Relaxed structures: TaSe3

In TaSe3, one Ta atom in 8 (site 2 of 2) was replaced by Mg, Cu or Y. All runs used one cell of 32 atoms, in which the atoms and the lattice relaxed.

Mg substituting for Ta (site 2 of 2) in TaSe3 (P21/m), 1 in 8, relaxed in r2SCAN+rVV10:
32
Lattice="0 -7.0438 0 9.9229 0 0.1561 -3.1253 -3.5219 10.0714" pbc="T T T"
Se 3.975 -4.402 0.893
Se 3.827 -0.88 1.345
Se 7.555 -4.402 1.419
Se 7.49 -0.88 1.462
Se 0.26 -6.159 1.583
Se 0.26 -2.645 1.583
Ta 5.639 -6.107 2.014
Ta 5.639 -2.697 2.014
Ta -0.528 -7.924 3.321
Ta -0.555 -4.402 3.309
Se 4.51 -7.924 3.616
Se 4.65 -4.402 3.734
Se 1.352 -6.182 4.004
Se 1.352 -2.623 4.004
Se 7.483 -6.177 4.144
Se 7.483 -2.627 4.144
Se -0.709 -4.402 5.989
Se -0.696 -7.924 6.066
Se 5.472 -4.402 6.305
Se 5.479 -7.924 6.445
Se 2.234 -6.247 6.404
Se 2.234 -2.558 6.404
Ta 7.389 -6.135 6.903
Ta 7.389 -2.669 6.903
Mg 1.2 -4.402 7.977
Ta 1.202 -7.924 8.178
Se 6.514 -7.924 8.601
Se 6.52 -4.402 8.637
Se -0.742 -9.651 8.785
Se -0.742 -6.198 8.785
Se 2.815 -9.673 9.334
Se 2.815 -6.175 9.334

Mg substituting for Ta (site 2 of 2) in TaSe3 (P21/m), 1 in 8, relaxed in rVV10:
32
Lattice="0 -7.1374 0 10.0054 0 0.1899 -3.1196 -3.5687 10.2369" pbc="T T T"
Se 3.978 -4.461 0.936
Se 3.859 -0.892 1.352
Se 7.622 -4.461 1.455
Se 7.566 -0.892 1.503
Se 0.303 -6.241 1.598
Se 0.303 -2.681 1.598
Ta 5.677 -6.192 2.075
Ta 5.677 -2.729 2.075
Ta -0.507 -8.03 3.37
Ta -0.536 -4.461 3.357
Se 4.543 -8.03 3.712
Se 4.661 -4.461 3.815
Se 1.4 -6.261 4.065
Se 1.4 -2.661 4.065
Se 7.554 -6.259 4.236
Se 7.554 -2.663 4.236
Se -0.697 -4.461 6.093
Se -0.681 -8.03 6.169
Se 5.503 -4.461 6.436
Se 2.307 -6.329 6.533
Se 2.307 -2.592 6.533
Se 5.521 -8.03 6.551
Ta 7.448 -6.218 7.052
Ta 7.448 -2.704 7.052
Mg 1.25 -4.461 8.113
Ta 1.248 -8.03 8.326
Se 6.597 -8.03 8.795
Se 6.566 -4.461 8.824
Se -0.732 -9.784 8.943
Se -0.732 -6.275 8.943
Se 2.884 -9.802 9.509
Se 2.884 -6.257 9.509

Cu substituting for Ta (site 2 of 2) in TaSe3 (P21/m), 1 in 8, relaxed in r2SCAN+rVV10:
32
Lattice="0.0274 -7.0252 -0.0052 9.9142 -0.0407 0.116 -3.151 -3.4892 10.1269" pbc="T T T"
Se 3.904 -4.46 0.891
Se 3.771 -0.914 1.292
Se 7.436 -4.403 1.39
Se 7.409 -0.908 1.458
Se 0.27 -6.119 1.63
Se 0.241 -2.591 1.65
Ta 5.567 -6.156 2.024
Ta 5.538 -2.694 2.038
Ta -0.666 -4.368 3.341
Ta -0.619 -7.871 3.359
Se 4.451 -7.939 3.665
Se 4.568 -4.43 3.732
Se 1.256 -6.104 3.979
Se 1.251 -2.623 3.958
Se 7.402 -6.185 4.118
Se 7.397 -2.658 4.134
Se -0.781 -4.346 6.04
Se -0.727 -7.853 6.073
Se 5.483 -7.953 6.324
Se 5.397 -4.385 6.308
Se 2.121 -6.209 6.515
Se 2.248 -2.522 6.475
Ta 7.287 -6.125 6.871
Ta 7.334 -2.628 6.921
Cu 2.254 -4.356 7.951
Ta 1.124 -7.982 8.22
Se 6.388 -4.32 8.623
Se -0.643 -9.804 8.729
Se 6.948 -7.724 8.818
Se -0.94 -6.313 8.853
Se 2.884 -9.6 9.355
Se 2.702 -6.177 9.367

Cu substituting for Ta (site 2 of 2) in TaSe3 (P21/m), 1 in 8, relaxed in rVV10:
32
Lattice="0.0251 -7.1201 -0.0057 10.0124 -0.0376 0.1588 -3.1415 -3.5368 10.2788" pbc="T T T"
Se 3.917 -4.515 0.936
Se 3.802 -0.924 1.312
Se 7.522 -4.46 1.434
Se 7.496 -0.916 1.501
Se 0.303 -6.202 1.632
Se 0.276 -2.629 1.656
Ta 5.616 -6.237 2.081
Ta 5.591 -2.726 2.096
Ta -0.6 -7.978 3.399
Ta -0.646 -4.427 3.385
Se 4.491 -8.041 3.753
Se 4.592 -4.486 3.816
Se 1.305 -6.188 4.032
Se 1.298 -2.657 4.021
Se 7.488 -6.264 4.217
Se 7.484 -2.691 4.232
Se -0.759 -4.41 6.143
Se -0.716 -7.963 6.172
Se 5.451 -4.444 6.434
Se 5.528 -8.055 6.464
Se 2.2 -6.308 6.621
Se 2.319 -2.543 6.586
Ta 7.369 -6.204 7.027
Ta 7.412 -2.665 7.074
Cu 2.351 -4.419 8.081
Ta 1.171 -8.083 8.357
Se 6.458 -4.379 8.816
Se -0.633 -9.929 8.883
Se 7.002 -7.84 9.003
Se -0.911 -6.373 8.994
Se 2.965 -9.717 9.521
Se 2.798 -6.275 9.533

Y substituting for Ta (site 2 of 2) in TaSe3 (P21/m), 1 in 8, relaxed in r2SCAN+rVV10:
32
Lattice="0 -7.1237 0 9.9305 0 0.1867 -3.0934 -3.5619 10.0968" pbc="T T T"
Se 3.987 -4.452 0.908
Se 3.803 -0.89 1.393
Se 7.564 -4.452 1.496
Se 7.473 -0.89 1.494
Se 0.248 -6.228 1.592
Se 0.248 -2.676 1.592
Ta 5.649 -6.161 2.042
Ta 5.649 -2.744 2.042
Ta -0.552 -8.014 3.323
Ta -0.56 -4.452 3.323
Se 4.539 -8.014 3.635
Se 4.665 -4.452 3.771
Se 1.338 -6.257 3.965
Se 1.338 -2.647 3.965
Se 7.496 -6.246 4.186
Se 7.496 -2.659 4.186
Se -0.702 -4.452 5.996
Se -0.682 -8.014 6.076
Se 2.266 -6.361 6.38
Se 5.516 -4.452 6.381
Se 2.266 -2.544 6.38
Se 5.531 -8.014 6.451
Ta 7.435 -6.214 6.952
Ta 7.435 -2.69 6.952
Y 1.27 -4.452 8.121
Ta 1.268 -8.014 8.203
Se 6.448 -8.014 8.621
Se 6.568 -4.452 8.68
Se -0.716 -9.701 8.821
Se -0.716 -6.327 8.821
Se 2.914 -9.727 9.394
Se 2.914 -6.301 9.394

Y substituting for Ta (site 2 of 2) in TaSe3 (P21/m), 1 in 8, relaxed in rVV10:
32
Lattice="0 -7.2099 0 10.0106 0 0.2287 -3.0784 -3.605 10.2478" pbc="T T T"
Se 3.992 -4.506 0.967
Se 3.857 -0.901 1.388
Se 7.632 -4.506 1.537
Se 7.553 -0.901 1.534
Se 0.294 -6.304 1.597
Se 0.294 -2.708 1.597
Ta 5.688 -6.246 2.114
Ta 5.688 -2.766 2.114
Ta -0.527 -8.111 3.363
Ta -0.536 -4.506 3.363
Se 4.585 -8.111 3.753
Se 4.677 -4.506 3.863
Se 1.39 -6.33 4.016
Se 1.39 -2.683 4.016
Se 7.57 -6.321 4.28
Se 7.57 -2.691 4.28
Se -0.686 -4.506 6.093
Se -0.664 -8.111 6.173
Se 2.344 -6.437 6.499
Se 5.547 -4.506 6.496
Se 2.344 -2.576 6.499
Se 5.569 -8.111 6.552
Ta 7.488 -6.291 7.099
Ta 7.488 -2.722 7.099
Ta 1.322 -8.111 8.341
Y 1.316 -4.506 8.253
Se 6.534 -8.111 8.811
Se 6.63 -4.506 8.87
Se -0.702 -9.82 8.971
Se -0.702 -6.403 8.971
Se 2.983 -9.85 9.558
Se 2.983 -6.372 9.558
